Relaxed structures: Ba2TbSbO6

In Ba2TbSbO6, every Tb atom was replaced by La or Gd. Each began in the structure of Ba2TbSbO6, and the atoms and the lattice relaxed within its symmetry.

Ba2TbSbO6 (Fm-3m), spin-polarized, relaxed in PBEsol (VASP):
{"group": "Fm-3m", "cell": {"a": 8.431}, "sites": [["Ba", "8c", 0.25, 0.25, 0.25], ["O", "24e", 0, 0, 0.2633], ["Sb", "4b", 0, 0, 0.5], ["Tb", "4a", 0, 0, 0]]}

Ba2TbSbO6 (Fm-3m), spin-polarized, relaxed in r2SCAN (VASP):
{"group": "Fm-3m", "cell": {"a": 8.464}, "sites": [["Ba", "8c", 0.25, 0.25, 0.25], ["O", "24e", 0, 0, 0.2647], ["Sb", "4b", 0, 0, 0.5], ["Tb", "4a", 0, 0, 0]]}

Ba2LaSbO6 (Fm-3m), held on the lattice of Ba2TbSbO6, relaxed in PBEsol (VASP):
{"group": "Fm-3m", "cell": {"a": 8.431}, "sites": [["Ba", "8c", 0.25, 0.25, 0.25], ["La", "4a", 0, 0, 0], ["O", "24e", 0, 0, 0.2677], ["Sb", "4b", 0, 0, 0.5]]}

Ba2LaSbO6 (Fm-3m), held on the lattice of Ba2TbSbO6, relaxed in r2SCAN (VASP):
{"group": "Fm-3m", "cell": {"a": 8.464}, "sites": [["Ba", "8c", 0.25, 0.25, 0.25], ["La", "4a", 0, 0, 0], ["O", "24e", 0, 0, 0.2692], ["Sb", "4b", 0, 0, 0.5]]}
